Tetragonal La2FeAlS6 from first principles

La2FeAlS6 was modelled from La2FeAlO6 (P4/mmm; itself made from LaAlO3 by substitution) by replacing O by S.

Structure relaxed by PBE in the program GPAW. Also run on that structure: PBE+U (VASP; U = 4 eV on Fe d).

Computing times, on virtual CPUs of a shared server
Method | k-points | One run
PBE (GPAW) | 5×5×7 | 3 min on 8 CPUs
PBE+U (VASP) | 5×5×7 | not given
One run is the wall time to compute the 10-atom cell from scratch, at fixed geometry with those k-points, plus any analysis of its bands, orbitals and charges, which differs between methods.

A machine-learned potential finds that this structure, once disturbed, distorts and gains at least 201 meV per atom. The density of states is a broadened average over interpolated bands, and can be 20% or more from the value at the Fermi level itself. The formation energy's elemental references include the S8 molecule. The spins were started parallel, and another order may lie lower.

The crystal is tetragonal (P4/mmm). Its primitive cell in JSON:
{"lattice_angstrom": [[6.5794, 0.0, 0.0], [0.0, 6.5794, 0.0], [0.0, 0.0, 4.6168]], "species": ["S", "S", "S", "S", "S", "S", "Al", "Fe", "La", "La"], "fractional": [[0.7519, 0.7519, 0.0], [0.7519, 0.2481, 0.0], [0.0, 0.0, 0.5], [0.2481, 0.2481, 0.0], [0.2481, 0.7519, 0.0], [0.5, 0.5, 0.5], [0.5, 0.5, 0.0], [0.0, 0.0, 0.0], [0.5, 0.0, 0.5], [0.0, 0.5, 0.5]]}

Property | Method and value
Formation energy (eV/atom) | PBE gives −1.209
Spin moment per atom (μB) | PBE gives 0.28, PBE+U gives 0.46
Volume per atom (Å³) | PBE gives 19.99
Density of states at E_F (states/eV per atom) | PBE gives 0.59, PBE+U gives 0.14

It has no band gap in PBE, and the states at the Fermi level are mainly Fe d. Local-orbital PBEsol in the program CP2K has no result, as it didn't converge within the allowed steps.